Relaxed structures: Sn7Ge6Si3

In Sn7Ge6Si3, one Sn atom in 21 (site 5 of 7) was replaced by Al, As or Sb. All runs used one cell of 48 atoms, in which the atoms and the lattice relaxed.

Sn7Ge6Si3 (P3m1), relaxed in r2SCAN:
{"group": "P3m1", "cell": {"a": 4.243, "c": 28.139}, "sites": [["Ge", "1a", 0, 0, 0.026], ["Ge", "1a", 0, 0, 0.2951], ["Ge", "1a", 0, 0, 0.7194], ["Ge", "1a", 0, 0, 0.9385], ["Ge", "1b", "1/3", "2/3", 0.4228], ["Ge", "1c", "2/3", "1/3", 0.693], ["Si", "1a", 0, 0, 0.805], ["Si", "1b", "1/3", "2/3", 0.8286], ["Si", "1b", "1/3", "2/3", 0.9135], ["Sn", "1a", 0, 0, 0.2019], ["Sn", "1a", 0, 0, 0.4559], ["Sn", "1a", 0, 0, 0.5558], ["Sn", "1b", "1/3", "2/3", 0.3281], ["Sn", "1c", "2/3", "1/3", 0.0587], ["Sn", "1c", "2/3", "1/3", 0.1592], ["Sn", "1c", "2/3", "1/3", 0.5986]]}

Sn7Ge6Si3 (P3m1), relaxed in PBEsol:
{"group": "P3m1", "cell": {"a": 4.227, "c": 28.053}, "sites": [["Ge", "1a", 0, 0, 0.0246], ["Ge", "1a", 0, 0, 0.295], ["Ge", "1a", 0, 0, 0.7205], ["Ge", "1a", 0, 0, 0.9368], ["Ge", "1b", "1/3", "2/3", 0.6946], ["Ge", "1c", "2/3", "1/3", 0.423], ["Si", "1a", 0, 0, 0.8063], ["Si", "1c", "2/3", "1/3", 0.8282], ["Si", "1c", "2/3", "1/3", 0.9131], ["Sn", "1a", 0, 0, 0.2017], ["Sn", "1a", 0, 0, 0.4564], ["Sn", "1a", 0, 0, 0.5561], ["Sn", "1b", "1/3", "2/3", 0.0575], ["Sn", "1b", "1/3", "2/3", 0.158], ["Sn", "1b", "1/3", "2/3", 0.6001], ["Sn", "1c", "2/3", "1/3", 0.3283]]}

Sn7Ge6Si3 (P3m1), relaxed in HSE06:
{"group": "P3m1", "cell": {"a": 4.243, "c": 28.106}, "sites": [["Ge", "1a", 0, 0, 0.0266], ["Ge", "1a", 0, 0, 0.2952], ["Ge", "1a", 0, 0, 0.7189], ["Ge", "1a", 0, 0, 0.9389], ["Ge", "1b", "1/3", "2/3", 0.4228], ["Ge", "1c", "2/3", "1/3", 0.6924], ["Si", "1a", 0, 0, 0.8047], ["Si", "1b", "1/3", "2/3", 0.8286], ["Si", "1b", "1/3", "2/3", 0.9136], ["Sn", "1a", 0, 0, 0.2018], ["Sn", "1a", 0, 0, 0.4558], ["Sn", "1a", 0, 0, 0.5557], ["Sn", "1b", "1/3", "2/3", 0.3281], ["Sn", "1c", "2/3", "1/3", 0.0593], ["Sn", "1c", "2/3", "1/3", 0.1597], ["Sn", "1c", "2/3", "1/3", 0.598]]}

Al substituting for Sn (site 5 of 7) in Sn7Ge6Si3 (P3m1), 1 in 21, relaxed in r2SCAN:
{"group": "P31m", "cell": {"a": 7.305, "c": 28.184}, "sites": [["Al", "1a", 0, 0, 0.0563], ["Ge", "1a", 0, 0, 0.6933], ["Ge", "2b", "1/3", "2/3", 0.6933], ["Ge", "3c", 0, 0.3336, 0.4221], ["Ge", "3c", 0, 0.6663, 0.9409], ["Ge", "3c", 0, 0.6667, 0.7201], ["Ge", "3c", 0, 0.667, 0.2941], ["Ge", "3c", 0, 0.6816, 0.0282], ["Si", "3c", 0, 0.3332, 0.9148], ["Si", "3c", 0, 0.3334, 0.8299], ["Si", "3c", 0, 0.6667, 0.8055], ["Sn", "1a", 0, 0, 0.1523], ["Sn", "1a", 0, 0, 0.5992], ["Sn", "2b", "1/3", "2/3", 0.0567], ["Sn", "2b", "1/3", "2/3", 0.1574], ["Sn", "2b", "1/3", "2/3", 0.5992], ["Sn", "3c", 0, 0.3335, 0.3276], ["Sn", "3c", 0, 0.6667, 0.5553], ["Sn", "3c", 0, 0.6668, 0.4555], ["Sn", "3c", 0, 0.6734, 0.2011]]}

Al substituting for Sn (site 5 of 7) in Sn7Ge6Si3 (P3m1), 1 in 21, relaxed in PBEsol:
{"group": "P31m", "cell": {"a": 7.276, "c": 28.132}, "sites": [["Al", "1a", 0, 0, 0.0559], ["Ge", "1a", 0, 0, 0.6943], ["Ge", "2b", "1/3", "2/3", 0.6943], ["Ge", "3c", 0, 0.3336, 0.4221], ["Ge", "3c", 0, 0.6661, 0.94], ["Ge", "3c", 0, 0.6667, 0.7208], ["Ge", "3c", 0, 0.6669, 0.2939], ["Ge", "3c", 0, 0.6818, 0.0275], ["Si", "3c", 0, 0.333, 0.9145], ["Si", "3c", 0, 0.3334, 0.8297], ["Si", "3c", 0, 0.6667, 0.8063], ["Sn", "1a", 0, 0, 0.1516], ["Sn", "1a", 0, 0, 0.6003], ["Sn", "2b", "1/3", "2/3", 0.056], ["Sn", "2b", "1/3", "2/3", 0.1566], ["Sn", "2b", "1/3", "2/3", 0.6002], ["Sn", "3c", 0, 0.3334, 0.3277], ["Sn", "3c", 0, 0.6668, 0.5553], ["Sn", "3c", 0, 0.6669, 0.4558], ["Sn", "3c", 0, 0.6735, 0.2011]]}

Al substituting for Sn (site 5 of 7) in Sn7Ge6Si3 (P3m1), 1 in 21, relaxed in HSE06:
{"group": "P31m", "cell": {"a": 7.301, "c": 28.165}, "sites": [["Al", "1a", 0, 0, 0.0566], ["Ge", "1a", 0, 0, 0.693], ["Ge", "2b", "1/3", "2/3", 0.693], ["Ge", "3c", 0, 0.3336, 0.4222], ["Ge", "3c", 0, 0.6662, 0.9408], ["Ge", "3c", 0, 0.6667, 0.7199], ["Ge", "3c", 0, 0.6669, 0.2942], ["Ge", "3c", 0, 0.6812, 0.0284], ["Si", "3c", 0, 0.3332, 0.9147], ["Si", "3c", 0, 0.3334, 0.8299], ["Si", "3c", 0, 0.6667, 0.8056], ["Sn", "1a", 0, 0, 0.1526], ["Sn", "1a", 0, 0, 0.5989], ["Sn", "2b", "1/3", "2/3", 0.0569], ["Sn", "2b", "1/3", "2/3", 0.1574], ["Sn", "2b", "1/3", "2/3", 0.5989], ["Sn", "3c", 0, 0.3334, 0.3277], ["Sn", "3c", 0, 0.6668, 0.5552], ["Sn", "3c", 0, 0.6668, 0.4556], ["Sn", "3c", 0, 0.6731, 0.2012]]}

As substituting for Sn (site 5 of 7) in Sn7Ge6Si3 (P3m1), 1 in 21, relaxed in r2SCAN:
{"group": "P31m", "cell": {"a": 7.336, "c": 28.076}, "sites": [["As", "1a", 0, 0, 0.0561], ["Ge", "1a", 0, 0, 0.6937], ["Ge", "2b", "1/3", "2/3", 0.694], ["Ge", "3c", 0, 0.3335, 0.4227], ["Ge", "3c", 0, 0.6668, 0.7202], ["Ge", "3c", 0, 0.6678, 0.2945], ["Ge", "3c", 0, 0.67, 0.9376], ["Ge", "3c", 0, 0.6772, 0.0255], ["Si", "3c", 0, 0.334, 0.8288], ["Si", "3c", 0, 0.3343, 0.9138], ["Si", "3c", 0, 0.6668, 0.8061], ["Sn", "1a", 0, 0, 0.1548], ["Sn", "1a", 0, 0, 0.5991], ["Sn", "2b", "1/3", "2/3", 0.0596], ["Sn", "2b", "1/3", "2/3", 0.1599], ["Sn", "2b", "1/3", "2/3", 0.5993], ["Sn", "3c", 0, 0.3335, 0.3278], ["Sn", "3c", 0, 0.6664, 0.5561], ["Sn", "3c", 0, 0.6668, 0.4561], ["Sn", "3c", 0, 0.671, 0.2009]]}

As substituting for Sn (site 5 of 7) in Sn7Ge6Si3 (P3m1), 1 in 21, relaxed in PBEsol:
{"group": "P31m", "cell": {"a": 7.301, "c": 28.048}, "sites": [["As", "1a", 0, 0, 0.0542], ["Ge", "1a", 0, 0, 0.6954], ["Ge", "2b", "1/3", "2/3", 0.6955], ["Ge", "3c", 0, 0.3334, 0.4229], ["Ge", "3c", 0, 0.6667, 0.7215], ["Ge", "3c", 0, 0.6673, 0.2944], ["Ge", "3c", 0, 0.6696, 0.936], ["Ge", "3c", 0, 0.677, 0.024], ["Si", "3c", 0, 0.3341, 0.8286], ["Si", "3c", 0, 0.3345, 0.9134], ["Si", "3c", 0, 0.6668, 0.8074], ["Sn", "1a", 0, 0, 0.1526], ["Sn", "1a", 0, 0, 0.601], ["Sn", "2b", "1/3", "2/3", 0.0586], ["Sn", "2b", "1/3", "2/3", 0.1589], ["Sn", "2b", "1/3", "2/3", 0.6009], ["Sn", "3c", 0, 0.3332, 0.328], ["Sn", "3c", 0, 0.6667, 0.4565], ["Sn", "3c", 0, 0.6667, 0.5563], ["Sn", "3c", 0, 0.6731, 0.201]]}

As substituting for Sn (site 5 of 7) in Sn7Ge6Si3 (P3m1), 1 in 21, relaxed in HSE06:
{"group": "P31m", "cell": {"a": 7.347, "c": 27.966}, "sites": [["As", "1a", 0, 0, 0.0572], ["Ge", "1a", 0, 0, 0.6934], ["Ge", "2b", "1/3", "2/3", 0.6937], ["Ge", "3c", 0, 0.3337, 0.4226], ["Ge", "3c", 0, 0.667, 0.72], ["Ge", "3c", 0, 0.6685, 0.2943], ["Ge", "3c", 0, 0.6705, 0.9378], ["Ge", "3c", 0, 0.6773, 0.0262], ["Si", "3c", 0, 0.3341, 0.829], ["Si", "3c", 0, 0.3344, 0.9142], ["Si", "3c", 0, 0.6669, 0.8064], ["Sn", "1a", 0, 0, 0.1553], ["Sn", "1a", 0, 0, 0.5984], ["Sn", "2b", "1/3", "2/3", 0.0601], ["Sn", "2b", "1/3", "2/3", 0.1601], ["Sn", "2b", "1/3", "2/3", 0.5988], ["Sn", "3c", 0, 0.334, 0.3274], ["Sn", "3c", 0, 0.6663, 0.5561], ["Sn", "3c", 0, 0.6669, 0.4558], ["Sn", "3c", 0, 0.6701, 0.2003]]}

Sb substituting for Sn (site 5 of 7) in Sn7Ge6Si3 (P3m1), 1 in 21, relaxed in r2SCAN:
{"group": "P31m", "cell": {"a": 7.379, "c": 28.019}, "sites": [["Ge", "1a", 0, 0, 0.694], ["Ge", "2b", "1/3", "2/3", 0.694], ["Ge", "3c", 0, 0.3333, 0.4233], ["Ge", "3c", 0, 0.6632, 0.0236], ["Ge", "3c", 0, 0.6667, 0.7201], ["Ge", "3c", 0, 0.6672, 0.2954], ["Ge", "3c", 0, 0.6687, 0.9354], ["Sb", "1a", 0, 0, 0.0581], ["Si", "3c", 0, 0.3337, 0.8281], ["Si", "3c", 0, 0.334, 0.9132], ["Si", "3c", 0, 0.6668, 0.8062], ["Sn", "1a", 0, 0, 0.161], ["Sn", "1a", 0, 0, 0.5991], ["Sn", "2b", "1/3", "2/3", 0.0589], ["Sn", "2b", "1/3", "2/3", 0.1594], ["Sn", "2b", "1/3", "2/3", 0.5991], ["Sn", "3c", 0, 0.3335, 0.3282], ["Sn", "3c", 0, 0.6639, 0.2016], ["Sn", "3c", 0, 0.6666, 0.4564], ["Sn", "3c", 0, 0.6667, 0.5567]]}

Sb substituting for Sn (site 5 of 7) in Sn7Ge6Si3 (P3m1), 1 in 21, relaxed in PBEsol:
{"group": "P31m", "cell": {"a": 7.347, "c": 27.957}, "sites": [["Ge", "1a", 0, 0, 0.6954], ["Ge", "2b", "1/3", "2/3", 0.6956], ["Ge", "3c", 0, 0.3333, 0.4235], ["Ge", "3c", 0, 0.663, 0.0223], ["Ge", "3c", 0, 0.6668, 0.7213], ["Ge", "3c", 0, 0.6671, 0.2952], ["Ge", "3c", 0, 0.6687, 0.9339], ["Sb", "1a", 0, 0, 0.0569], ["Si", "3c", 0, 0.3338, 0.8278], ["Si", "3c", 0, 0.3343, 0.9128], ["Si", "3c", 0, 0.6668, 0.8074], ["Sn", "1a", 0, 0, 0.1597], ["Sn", "1a", 0, 0, 0.6005], ["Sn", "2b", "1/3", "2/3", 0.0579], ["Sn", "2b", "1/3", "2/3", 0.1584], ["Sn", "2b", "1/3", "2/3", 0.6007], ["Sn", "3c", 0, 0.3334, 0.3283], ["Sn", "3c", 0, 0.6642, 0.2014], ["Sn", "3c", 0, 0.6665, 0.5568], ["Sn", "3c", 0, 0.6666, 0.4567]]}

Sb substituting for Sn (site 5 of 7) in Sn7Ge6Si3 (P3m1), 1 in 21, relaxed in HSE06:
{"group": "P31m", "cell": {"a": 7.38, "c": 27.955}, "sites": [["Ge", "1a", 0, 0, 0.6938], ["Ge", "2b", "1/3", "2/3", 0.6938], ["Ge", "3c", 0, 0.3334, 0.4233], ["Ge", "3c", 0, 0.6635, 0.0239], ["Ge", "3c", 0, 0.6668, 0.72], ["Ge", "3c", 0, 0.6675, 0.2953], ["Ge", "3c", 0, 0.6689, 0.9354], ["Sb", "1a", 0, 0, 0.0585], ["Si", "3c", 0, 0.3338, 0.8282], ["Si", "3c", 0, 0.3341, 0.9134], ["Si", "3c", 0, 0.6668, 0.8064], ["Sn", "1a", 0, 0, 0.1611], ["Sn", "1a", 0, 0, 0.5987], ["Sn", "2b", "1/3", "2/3", 0.0593], ["Sn", "2b", "1/3", "2/3", 0.1597], ["Sn", "2b", "1/3", "2/3", 0.5987], ["Sn", "3c", 0, 0.3338, 0.3281], ["Sn", "3c", 0, 0.6639, 0.2012], ["Sn", "3c", 0, 0.6666, 0.4563], ["Sn", "3c", 0, 0.6667, 0.5567]]}
